Relaxed structures: LaRu2Sb2

One point defect at a time was put into LaRu2Sb2: Ru vacancy (5-fold site); La vacancy. The perfect cell has 30 atoms. Its lattice was held, and the atoms relaxed.

LaRu2Sb2 (P4/nmm), relaxed in r2SCAN:
{"group": "P4/nmm", "origin": 2, "cell": {"a": 4.57, "c": 10.363}, "sites": [["La", "2c", 0.25, 0.25, 0.7511], ["Ru", "2a", 0.25, 0.75, 0], ["Ru", "2c", 0.25, 0.25, 0.376], ["Sb", "2b", 0.25, 0.75, 0.5], ["Sb", "2c", 0.25, 0.25, 0.1268]]}

LaRu2Sb2 (P4/nmm), relaxed in PBEsol:
{"group": "P4/nmm", "origin": 2, "cell": {"a": 4.525, "c": 10.321}, "sites": [["La", "2c", 0.25, 0.25, 0.7512], ["Ru", "2a", 0.25, 0.75, 0], ["Ru", "2c", 0.25, 0.25, 0.3755], ["Sb", "2b", 0.25, 0.75, 0.5], ["Sb", "2c", 0.25, 0.25, 0.1275]]}

A neutral Ru vacancy (5-fold site) in LaRu2Sb2 (P4/nmm), 30-atom cell, relaxed in r2SCAN:
{"group": "Cmm2", "cell": {"a": 6.462, "b": 19.387, "c": 10.363}, "sites": [["La", "2a", 0, 0, 0.2441], ["La", "2b", 0, 0.5, 0.7519], ["La", "4e", 0, 0.1686, 0.7488], ["La", "4e", 0, 0.3311, 0.2496], ["Ru", "2b", 0, 0.5, 0.376], ["Ru", "4c", 0.25, 0.25, 0.0029], ["Ru", "4e", 0, 0.1652, 0.3791], ["Ru", "4e", 0, 0.3345, 0.6259], ["Ru", "8f", 0.2481, 0.0827, 0.9963], ["Sb", "2a", 0, 0, 0.8677], ["Sb", "2b", 0, 0.5, 0.1258], ["Sb", "4c", 0.25, 0.25, 0.5021], ["Sb", "4e", 0, 0.1653, 0.1287], ["Sb", "4e", 0, 0.3326, 0.8754], ["Sb", "8f", 0.2479, 0.4169, 0.4999]]}

A neutral Ru vacancy (5-fold site) in LaRu2Sb2 (P4/nmm), 30-atom cell, relaxed in PBEsol:
{"group": "Cmm2", "cell": {"a": 6.399, "b": 19.198, "c": 10.321}, "sites": [["La", "2a", 0, 0, 0.2443], ["La", "2b", 0, 0.5, 0.7529], ["La", "4e", 0, 0.1693, 0.7492], ["La", "4e", 0, 0.3319, 0.2495], ["Ru", "2b", 0, 0.5, 0.3767], ["Ru", "4c", 0.25, 0.25, 0.0028], ["Ru", "4e", 0, 0.1646, 0.3781], ["Ru", "4e", 0, 0.3343, 0.6258], ["Ru", "8f", 0.2465, 0.0822, 0.9954], ["Sb", "2a", 0, 0, 0.8613], ["Sb", "2b", 0, 0.5, 0.1263], ["Sb", "4c", 0.25, 0.25, 0.5005], ["Sb", "4e", 0, 0.165, 0.1287], ["Sb", "4e", 0, 0.333, 0.8747], ["Sb", "8f", 0.2488, 0.082, 0.5035]]}

A neutral La vacancy in LaRu2Sb2 (P4/nmm), 30-atom cell, relaxed in r2SCAN:
{"group": "Cmm2", "cell": {"a": 6.462, "b": 19.387, "c": 10.363}, "sites": [["La", "2b", 0, 0.5, 0.7536], ["La", "4e", 0, 0.1651, 0.7518], ["La", "4e", 0, 0.3324, 0.2483], ["Ru", "2a", 0, 0, 0.6275], ["Ru", "2b", 0, 0.5, 0.3767], ["Ru", "4c", 0.25, 0.25, 0.9991], ["Ru", "4e", 0, 0.1652, 0.3748], ["Ru", "4e", 0, 0.3327, 0.6228], ["Ru", "8f", 0.2488, 0.4164, 0.001], ["Sb", "2a", 0, 0, 0.8767], ["Sb", "2b", 0, 0.5, 0.1263], ["Sb", "4c", 0.25, 0.25, 0.4975], ["Sb", "4e", 0, 0.1663, 0.1253], ["Sb", "4e", 0, 0.3345, 0.8732], ["Sb", "8f", 0.2496, 0.0824, 0.5]]}

A neutral La vacancy in LaRu2Sb2 (P4/nmm), 30-atom cell, relaxed in PBEsol:
{"group": "Cmm2", "cell": {"a": 6.399, "b": 19.198, "c": 10.321}, "sites": [["La", "2b", 0, 0.5, 0.754], ["La", "4e", 0, 0.1652, 0.7522], ["La", "4e", 0, 0.3321, 0.2482], ["Ru", "2a", 0, 0, 0.6284], ["Ru", "2b", 0, 0.5, 0.3762], ["Ru", "4c", 0.25, 0.25, 0.9997], ["Ru", "4e", 0, 0.1656, 0.3745], ["Ru", "4e", 0, 0.3328, 0.6234], ["Ru", "8f", 0.248, 0.4164, 0.0001], ["Sb", "2a", 0, 0, 0.8764], ["Sb", "2b", 0, 0.5, 0.1272], ["Sb", "4c", 0.25, 0.25, 0.498], ["Sb", "4e", 0, 0.1658, 0.1262], ["Sb", "4e", 0, 0.3339, 0.8723], ["Sb", "8f", 0.2492, 0.0825, 0.4997]]}
